ZrScFePd (I4/mmm)

This crystal was derived from Zr2FePd (P4/mmm) by replacing 50% of the Zr by Sc in an ordered pattern.

Structure relaxed by r2SCAN in our DFT code. Relaxed separately: the hybrid HSE06 (our DFT code) and PBEsol (our DFT code).

Computing times, on virtual CPUs of a shared AMD EPYC server
Method | k-points | One run
r2SCAN (our DFT code) | 8×8×8 | 2.1 min on 1 CPU
r2SCAN (VASP) | 8×8×8 | not given
PBEsol (our DFT code) | 8×8×8 | 1.8 min on 1 CPU
r2SCAN+SOC (VASP) | 8×8×8 | not given
r2SCAN (our DFT code, second run) | 8×8×8 | 1.7 min on 1 CPU
HSE06 (our DFT code) | 7×7×7 | 59 s on 16 CPUs
HSEsol (our DFT code) | 7×7×7 | 87 s on 12 CPUs
PBEsol+DMFT (w2dynamics) | 8×8×8 | not given
One run is the wall time to compute the 8-atom cell from scratch, at fixed geometry with those k-points, plus any analysis of its bands, orbitals and charges, which differs between methods. DMFT's k-points and times are for primitive cells, which can have fewer atoms, and one run covers its bands and all the iterations of its loop.

r2SCAN tends to overstate a metal's moments. HSE06 tends to make a metal's bands too wide and its moments too large, so a GGA is often nearer to measurement. Bulk ZrScFePd was computed with parallel spins. At its relaxed geometry under PBEsol, one antiparallel start ends within 15 meV per magnetic atom, so the true order is left open. That test may not hold for r2SCAN, which finds much larger moments.

Formation energy (eV/atom): r2SCAN gives −0.438, PBEsol gives −0.504
Spin moment per atom (μB): r2SCAN gives 0.19, HSE06 gives 0.44, PBEsol gives 0.03
Volume per atom (Å³): r2SCAN gives 17.14, PBEsol gives 16.27
Bulk modulus (GPa): PBEsol gives 144

It has no band gap in r2SCAN. It has none in HSE06 or HSEsol either. OFR2 in the program VASP has no result, as it failed a test of convergence. Dynamical mean-field theory (PBEsol+DMFT in w2dynamics; U = 6.6 eV and J = 0.82 eV on Fe d; U = 5.1 eV and J = 0.7 eV on Pd d) describes the paramagnet at 600 K. Such results depend on U and J. The paramagnet is a Fermi liquid. It has a mass enhancement of 1.4 and no large unscreened d moment.

At 0 K, r2SCAN finds no imaginary vibration at the zone centre, though HSE06 finds it unstable, with imaginary vibration at the zone centre (down to 139i cm⁻¹). Its r2SCAN energy of mixing from Zr2FePd and Sc2FePd in the P4/mmm structure is −27 meV/atom.

The crystal is tetragonal (I4/mmm). Its primitive cell in POSCAR format:
ZrScFePd
1.0
-3.2409 3.2409 0
-3.2409 -3.2409 0
3.2409 0 6.526
Fe Sc Zr Pd
2 2 2 2
Direct
0 0.5 0
0.5 0 0
0.1208 0.1208 0.2415
0.3792 0.3792 0.7585
0.6149 0.6149 0.2298
0.8851 0.8851 0.7702
0.25 0.75 0.5
0.75 0.25 0.5